Relaxed structures: TiO2

The amount of N in TiO2 was varied, by putting it in place of one O atom (2-fold site) in cells of 24 and 12 atoms. In each cell the atoms and the lattice relaxed.

N substituting for O (2-fold site) in TiO2 (Pnma), 6.25% N, spin-polarized, relaxed in PBEsol (VASP):
24
Lattice="-6.0348 3.7722 -0.0123 6.0348 3.7722 0.0123 -0.0219 -3.7722 -8.8564" pbc="T T T"
O -3.037 0.943 -8.107
O 2.953 0.943 -8.049
Ti -3.034 -0.943 -7.64
Ti 3.001 -0.943 -7.628
O 1.484 -0.978 -6.651
O 1.484 2.864 -6.651
O -1.533 -0.943 -6.633
O -1.533 2.829 -6.633
Ti -0.022 -0.943 -5.65
Ti -0.022 2.829 -5.65
O 0.049 0.943 -5.229
O 0.005 4.715 -5.183
O -0.066 -0.933 -3.668
O -0.066 2.819 -3.668
Ti 0.059 0.943 -3.251
Ti -0.019 4.715 -3.218
N -1.508 0.943 -2.21
O 1.563 0.943 -2.227
O -1.507 4.715 -2.207
O 1.457 4.715 -2.212
Ti -3.004 4.715 -1.216
Ti 2.953 4.715 -1.173
O -2.976 2.819 -0.766
O 3.059 2.839 -0.754

N substituting for O (2-fold site) in TiO2 (Pnma), 6.25% N, spin-polarized, relaxed in AM05 (SIESTA):
24
Lattice="-6.0293 3.7795 -0.0166 6.0293 3.7795 0.0166 -0.0282 -3.7795 -8.8806" pbc="T T T"
O -3.04 0.945 -8.134
O 2.943 0.945 -8.07
Ti -3.036 -0.945 -7.663
Ti 2.993 -0.945 -7.647
O 1.478 -0.982 -6.667
O -1.537 -0.945 -6.654
O -1.537 2.835 -6.654
O 1.478 2.872 -6.667
Ti -0.027 -0.944 -5.666
Ti -0.027 2.834 -5.666
O 0.044 0.945 -5.242
O -0.002 4.724 -5.194
O -0.069 -0.934 -3.681
O -0.069 2.823 -3.681
Ti 0.058 0.945 -3.258
Ti -0.02 4.724 -3.228
N -1.506 0.945 -2.214
O 1.561 0.945 -2.231
O -1.505 4.724 -2.211
O 1.457 4.724 -2.225
Ti -3.004 4.724 -1.221
Ti 2.948 4.724 -1.175
O -2.975 2.824 -0.768
O 3.054 2.846 -0.751

N substituting for O (2-fold site) in TiO2 (Pnma), 12.5% N, spin-polarized, relaxed in PBEsol (VASP):
12
Lattice="0 -3.7745 0 -6.0315 0 -0.0472 -0.0712 0 -8.9129" pbc="T T T"
O -3.105 -2.831 -8.138
Ti -3.063 -0.944 -7.702
O -4.579 -0.944 -6.719
O -1.563 -0.944 -6.697
Ti -0.063 -0.944 -5.691
O -6.057 -2.831 -5.302
O -0.08 -0.944 -3.699
Ti -6.003 -2.831 -3.324
O -4.538 -2.831 -2.266
N -1.522 -2.831 -2.238
Ti -3.077 -2.831 -1.203
O -2.967 -0.944 -0.781

N substituting for O (2-fold site) in TiO2 (Pnma), 12.5% N, spin-polarized, relaxed in AM05 (SIESTA):
12
Lattice="0 -3.7813 0 -6.0231 0 -0.0588 -0.088 0 -8.9476" pbc="T T T"
O -3.107 -2.836 -8.178
Ti -3.07 -0.945 -7.737
O -4.585 -0.945 -6.754
O -1.573 -0.945 -6.726
Ti -0.077 -0.945 -5.714
O -6.066 -2.836 -5.332
O -0.078 -0.945 -3.717
Ti -5.996 -2.836 -3.349
O -4.536 -2.836 -2.283
N -1.525 -2.836 -2.25
Ti -3.08 -2.836 -1.213
O -2.974 -0.945 -0.786
